Relaxed structures: Ba2LuPO6

In Ba2LuPO6, every P atom was replaced by Nb or Ta. Each began in the structure of Ba2LuPO6, and the atoms and the lattice relaxed within its symmetry.

Ba2LuPO6 (Fm-3m), relaxed in HSE06 (our DFT code):
{"group": "Fm-3m", "cell": {"a": 7.945}, "sites": [["Ba", "8c", 0.25, 0.25, 0.25], ["Lu", "4a", 0, 0, 0], ["O", "24e", 0, 0, 0.2802], ["P", "4b", 0, 0, 0.5]]}

Ba2LuPO6 (Fm-3m), relaxed in BEEF-vdW (VASP):
{"group": "Fm-3m", "cell": {"a": 8.042}, "sites": [["Ba", "8c", 0.25, 0.25, 0.25], ["Lu", "4a", 0, 0, 0], ["O", "24e", 0, 0, 0.2794], ["P", "4b", 0, 0, 0.5]]}

Ba2LuPO6 (Fm-3m), relaxed in rSCAN (GPAW):
{"group": "Fm-3m", "cell": {"a": 7.975}, "sites": [["Ba", "8c", 0.25, 0.25, 0.25], ["Lu", "4a", 0, 0, 0], ["O", "24e", 0, 0, 0.2793], ["P", "4b", 0, 0, 0.5]]}

Ba2LuPO6 (Fm-3m), relaxed in vdW-DF-cx (SIESTA):
{"group": "Fm-3m", "cell": {"a": 7.965}, "sites": [["Ba", "8c", 0.25, 0.25, 0.25], ["Lu", "4a", 0, 0, 0], ["O", "24e", 0, 0, 0.2771], ["P", "4b", 0, 0, 0.5]]}

Ba2LuNbO6 (Fm-3m), relaxed in HSE06 (our DFT code):
{"group": "Fm-3m", "cell": {"a": 8.376}, "sites": [["Ba", "8c", 0.25, 0.25, 0.25], ["Lu", "4a", 0, 0, 0], ["Nb", "4b", 0, 0, 0.5], ["O", "24e", 0, 0, 0.2629]]}

Ba2LuNbO6 (Fm-3m), relaxed in PBEsol (our DFT code):
{"group": "Fm-3m", "cell": {"a": 8.339}, "sites": [["Ba", "8c", 0.25, 0.25, 0.25], ["Lu", "4a", 0, 0, 0], ["Nb", "4b", 0, 0, 0.5], ["O", "24e", 0, 0, 0.2615]]}

Ba2LuNbO6 (Fm-3m), relaxed in BEEF-vdW (VASP):
{"group": "Fm-3m", "cell": {"a": 8.467}, "sites": [["Ba", "8c", 0.25, 0.25, 0.25], ["Lu", "4a", 0, 0, 0], ["Nb", "4b", 0, 0, 0.5], ["O", "24e", 0, 0, 0.2624]]}

Ba2LuNbO6 (Fm-3m), relaxed in rSCAN (GPAW):
{"group": "Fm-3m", "cell": {"a": 8.383}, "sites": [["Ba", "8c", 0.25, 0.25, 0.25], ["Lu", "4a", 0, 0, 0], ["Nb", "4b", 0, 0, 0.5], ["O", "24e", 0, 0, 0.2624]]}

Ba2LuNbO6 (Fm-3m), relaxed in HISS+SOC (our DFT code):
{"group": "Fm-3m", "cell": {"a": 8.347}, "sites": [["Ba", "8c", 0.25, 0.25, 0.25], ["Lu", "4a", 0, 0, 0], ["Nb", "4b", 0, 0, 0.5], ["O", "24e", 0, 0, 0.2631]]}

Ba2LuTaO6 (Fm-3m), relaxed in LDA (VASP):
{"group": "Fm-3m", "cell": {"a": 8.285}, "sites": [["Ba", "8c", 0.25, 0.25, 0.25], ["Lu", "4a", 0, 0, 0], ["O", "24e", 0, 0, 0.261], ["Ta", "4b", 0, 0, 0.5]]}

Ba2LuTaO6 (Fm-3m), relaxed in BEEF-vdW (VASP):
{"group": "Fm-3m", "cell": {"a": 8.472}, "sites": [["Ba", "8c", 0.25, 0.25, 0.25], ["Lu", "4a", 0, 0, 0], ["O", "24e", 0, 0, 0.2623], ["Ta", "4b", 0, 0, 0.5]]}

Ba2LuTaO6 (Fm-3m), relaxed in rSCAN (GPAW):
{"group": "Fm-3m", "cell": {"a": 8.392}, "sites": [["Ba", "8c", 0.25, 0.25, 0.25], ["Lu", "4a", 0, 0, 0], ["O", "24e", 0, 0, 0.2622], ["Ta", "4b", 0, 0, 0.5]]}

Ba2LuTaO6 (Fm-3m), relaxed in HISS+SOC (our DFT code):
{"group": "Fm-3m", "cell": {"a": 8.355}, "sites": [["Ba", "8c", 0.25, 0.25, 0.25], ["Lu", "4a", 0, 0, 0], ["O", "24e", 0, 0, 0.2629], ["Ta", "4b", 0, 0, 0.5]]}

Ba2LuTaO6 (Fm-3m), relaxed in vdW-DF-cx (SIESTA):
{"group": "Fm-3m", "cell": {"a": 8.365}, "sites": [["Ba", "8c", 0.25, 0.25, 0.25], ["Lu", "4a", 0, 0, 0], ["O", "24e", 0, 0, 0.2614], ["Ta", "4b", 0, 0, 0.5]]}
